Relaxed structures: CdZnSeTe

The amount of Al in CdZnSeTe was varied, by putting it in place of one Zn atom (next to 1 Se and 3 Te) in cells of 48 and 24 atoms. In each cell the atoms and the lattice relaxed.

CdZnSeTe (Cm), relaxed in r2SCAN:
{"group": "Cm", "cell": {"a": 22.581, "b": 4.319, "c": 7.493, "beta": 109.37}, "sites": [["Cd", "2a", 0.0022, 0, 0.9868], ["Cd", "2a", 0.0043, 0.5, 0.5159], ["Cd", "2a", 0.3218, 0, 0.6535], ["Se", "2a", 0.0532, 0, 0.7187], ["Se", "2a", 0.1991, 0, 0.5354], ["Se", "2a", 0.2074, 0.5, 0.0404], ["Te", "2a", 0.0518, 0.5, 0.2174], ["Te", "2a", 0.3709, 0, 0.3593], ["Te", "2a", 0.3717, 0.5, 0.8849], ["Zn", "2a", 0.1699, 0, 0.8406], ["Zn", "2a", 0.1739, 0.5, 0.3382], ["Zn", "2a", 0.3239, 0.5, 0.1588]]}

CdZnSeTe (Cm), relaxed in PBEsol:
{"group": "Cm", "cell": {"a": 22.381, "b": 4.285, "c": 7.431, "beta": 109.39}, "sites": [["Cd", "2a", 0.0022, 0, 0.0173], ["Cd", "2a", 0.0042, 0.5, 0.4925], ["Cd", "2a", 0.3218, 0, 0.9902], ["Se", "2a", 0.0529, 0, 0.3877], ["Se", "2a", 0.1989, 0, 0.8626], ["Se", "2a", 0.2073, 0.5, 0.3743], ["Te", "2a", 0.0517, 0.5, 0.8858], ["Te", "2a", 0.371, 0, 0.3825], ["Te", "2a", 0.3717, 0.5, 0.8589], ["Zn", "2a", 0.1701, 0, 0.499], ["Zn", "2a", 0.1743, 0.5, 0.0102], ["Zn", "2a", 0.3241, 0.5, 0.489]]}

Al substituting for Zn (next to 1 Se and 3 Te) in CdZnSeTe (Cm), 8.33% Al, relaxed in r2SCAN:
48
Lattice="-2.482 8.6804 7.0934 2.4889 8.6756 -7.0852 -8.806 -2.1764 -7.1279" pbc="T T T"
Te -4.984 4.337 -9.635
Te -4.985 8.667 -9.634
Al -4.411 6.502 -8.222
Zn -4.404 10.881 -8.192
Se -2.121 6.504 -7.402
Se -2.078 10.867 -7.375
Cd 2.399 8.678 -7.024
Te -6.202 2.157 -6.284
Te -6.17 6.504 -6.28
Te -6.2 10.85 -6.281
Zn -1.779 8.738 -5.952
Zn -1.772 4.258 -5.938
Se 0.578 8.67 -5.123
Cd -5.616 -0.022 -4.67
Cd -5.612 13.026 -4.664
Cd -5.623 4.296 -4.629
Cd -5.614 8.711 -4.629
Se -3.161 4.336 -3.785
Se -3.151 8.675 -3.791
Se -3.152 13.008 -3.809
Cd 1.148 6.517 -3.686
Cd 1.149 10.826 -3.691
Te -7.487 4.339 -2.566
Te -7.476 8.677 -2.566
Zn -3.089 15.186 -2.484
Zn -3.095 2.171 -2.411
Zn -3.1 6.506 -2.401
Zn -3.093 10.839 -2.415
Te -0.622 2.17 -1.558
Te -0.621 6.496 -1.54
Te -0.617 10.855 -1.541
Te -0.647 15.186 -1.541
Zn -6.895 6.507 -1.139
Zn -6.883 10.805 -1.099
Se -4.568 6.51 -0.288
Se -4.556 10.824 -0.288
Cd -0.094 4.324 0.085
Cd -0.1 8.674 0.059
Cd -0.09 13.024 0.084
Te -8.685 6.505 0.79
Zn -4.233 4.356 1.113
Zn -4.224 8.665 1.116
Se -1.892 4.342 1.997
Se -1.878 8.678 1.99
Se -1.901 13.024 1.987
Se -5.638 8.69 3.28
Cd -1.314 6.511 3.429
Cd -1.296 10.855 3.41

Al substituting for Zn (next to 1 Se and 3 Te) in CdZnSeTe (Cm), 8.33% Al, relaxed in PBEsol:
48
Lattice="-2.4582 8.6116 7.0253 2.4624 8.6107 -7.0228 -8.7296 -2.1559 -7.0662" pbc="T T T"
Te -4.959 4.291 -9.559
Te -4.958 8.619 -9.561
Al -4.384 6.456 -8.157
Zn -4.373 10.8 -8.127
Se -2.09 6.457 -7.325
Se -2.062 10.781 -7.311
Cd 2.379 8.614 -6.965
Te -6.151 2.142 -6.227
Te -6.134 6.457 -6.214
Te -6.151 10.771 -6.227
Zn -1.756 4.241 -5.895
Zn -1.765 8.664 -5.91
Se 0.575 8.604 -5.078
Cd -5.569 -0.02 -4.627
Cd -5.575 4.266 -4.591
Cd -5.568 8.647 -4.592
Cd -5.569 12.93 -4.625
Se -3.13 4.305 -3.753
Se -3.121 8.611 -3.758
Se -3.125 12.907 -3.775
Cd 1.136 6.469 -3.653
Cd 1.139 10.746 -3.662
Te -7.426 4.309 -2.547
Te -7.416 8.609 -2.548
Zn -3.071 15.069 -2.461
Zn -3.076 2.152 -2.393
Zn -3.079 6.459 -2.386
Zn -3.074 10.761 -2.396
Te -0.616 2.154 -1.546
Te -0.617 6.443 -1.526
Te -0.613 10.773 -1.531
Te -0.64 15.07 -1.533
Zn -6.834 6.459 -1.137
Zn -6.827 10.723 -1.099
Se -4.525 6.461 -0.287
Se -4.515 10.745 -0.286
Cd -0.088 4.288 0.083
Cd -0.101 8.609 0.052
Cd -0.086 12.926 0.076
Te -8.609 6.455 0.779
Zn -4.196 4.32 1.094
Zn -4.186 8.599 1.096
Se -1.873 4.309 1.978
Se -1.858 8.611 1.973
Se -1.878 12.923 1.966
Se -5.583 8.621 3.248
Cd -1.295 6.46 3.393
Cd -1.278 10.772 3.376

Al substituting for Zn (next to 1 Se and 3 Te) in CdZnSeTe (Cm), 16.7% Al, relaxed in r2SCAN:
24
Lattice="-2.4762 4.3551 7.1147 2.4885 4.3386 -7.1003 -8.852 -2.1978 -7.168" pbc="T T T"
Te -5.017 4.334 -9.677
Al -4.421 2.159 -8.248
Se -2.137 2.163 -7.412
Cd 2.371 4.337 -7.033
Te -6.216 2.166 -6.309
Zn -1.783 4.375 -5.966
Se 0.571 4.329 -5.123
Cd -5.625 -0.054 -4.678
Cd -5.618 4.379 -4.673
Se -3.177 -0.002 -3.81
Se -3.171 4.339 -3.803
Te -7.494 4.342 -2.57
Zn -3.104 6.511 -2.457
Zn -3.111 2.163 -2.414
Te -0.62 2.169 -1.567
Te -0.634 6.522 -1.55
Zn -6.89 2.163 -1.095
Se -4.577 2.169 -0.29
Cd -0.112 4.339 0.058
Te -8.731 2.175 0.774
Zn -4.25 4.288 1.149
Se -1.892 4.338 1.99
Cd -1.331 2.151 3.404
Cd -1.313 6.513 3.402

Al substituting for Zn (next to 1 Se and 3 Te) in CdZnSeTe (Cm), 16.7% Al, relaxed in PBEsol:
24
Lattice="-2.4637 4.3106 7.0477 2.473 4.3035 -7.0401 -8.7804 -2.1692 -7.0949" pbc="T T T"
Te -4.984 4.311 -9.608
Al -4.391 2.143 -8.181
Se -2.101 2.149 -7.334
Cd 2.36 4.302 -6.965
Te -6.179 2.146 -6.246
Zn -1.765 4.338 -5.915
Se 0.573 4.299 -5.072
Cd -5.579 -0.053 -4.636
Cd -5.573 4.341 -4.636
Se -3.147 0.002 -3.773
Se -3.143 4.3 -3.768
Te -7.446 4.288 -2.565
Zn -3.093 2.147 -2.389
Zn -3.089 6.455 -2.431
Te -0.618 2.145 -1.551
Te -0.631 6.463 -1.537
Zn -6.838 2.145 -1.091
Se -4.538 2.151 -0.284
Cd -0.11 4.299 0.057
Te -8.668 2.15 0.763
Zn -4.217 4.26 1.134
Se -1.874 4.305 1.978
Cd -1.325 2.139 3.383
Cd -1.305 6.463 3.38
